Tetragonal NaCaP from first principles

This crystal was modelled from NaBeP (P4/nmm) by replacing Be by Ca.

Method
We optimised the atoms and lattice with plane-wave HSE06 in VASP, keeping the symmetry. We then ran all-electron PBEsol+SOC (FLEUR) on the result. For comparison we relaxed it with r2SCAN (VASP).

Computing times, on virtual CPUs of a shared Intel Xeon server
Method | k-points | One run
HSE06 (VASP) | 5×5×3 | not given
r2SCAN (VASP) | 6×6×4 | not given
PBEsol+SOC (FLEUR) | 6×6×4 | 7.6 min on 2 CPUs
rSCAN (Quantum ESPRESSO) | 6×6×4 | not given
LC-ωPBE (VASP) | 3×3×2 | not given
One run is the wall time to compute the 6-atom cell from scratch, at fixed geometry with those k-points, plus any analysis of its bands, orbitals and charges, which differs between methods. Semilocal runs correct the energies, forces and stresses of HSE06 (VASP) for a coarse k-mesh, and a single run's time leaves them out.

The cell's proportions changed by 28% as it relaxed. A machine-learned potential finds that this structure, once disturbed, distorts and gains at least 56 meV per atom. The formation energy's elemental references include orthorhombic P.

Properties
Property | Method and value
Band gap (eV) | HSE06 gives 2.01, r2SCAN gives 1.89, PBEsol+SOC gives 1.29
Formation energy (eV/atom) | HSE06 gives −0.767, r2SCAN gives −0.857
Volume per atom (Å³) | HSE06 gives 28.44, r2SCAN gives 28.28
Harmonic-mean electron mass (m_e) | PBEsol+SOC gives 0.241
Harmonic-mean hole mass (m_e) | r2SCAN gives 3.30

In HSE06 the gap is indirect; the conduction edge is mainly P s and Na s. AK13 in the program VASP disagrees on the harmonic-mean electron mass, giving 1.249 m_e. LC-ωPBE typically makes a semiconductor's gap 4.5 eV too wide. The hybrid LC-ωPBE in the program VASP disagrees on the band gap, giving 6.49 eV. LAK in the program VASP has no result, as its relaxation didn't settle in 14 steps.

Stability
At 0 K, PBEsol in the program Quantum ESPRESSO finds it unstable against strain.

Structure
The crystal is tetragonal, P4/nmm (No. 129, origin choice 1), with a = 4.978 Å, c = 6.888 Å. Its sites are Ca 2a (0, 0, 0); Na 2c (1/2, 0, 0.398); P 2c (0, 1/2, 0.201).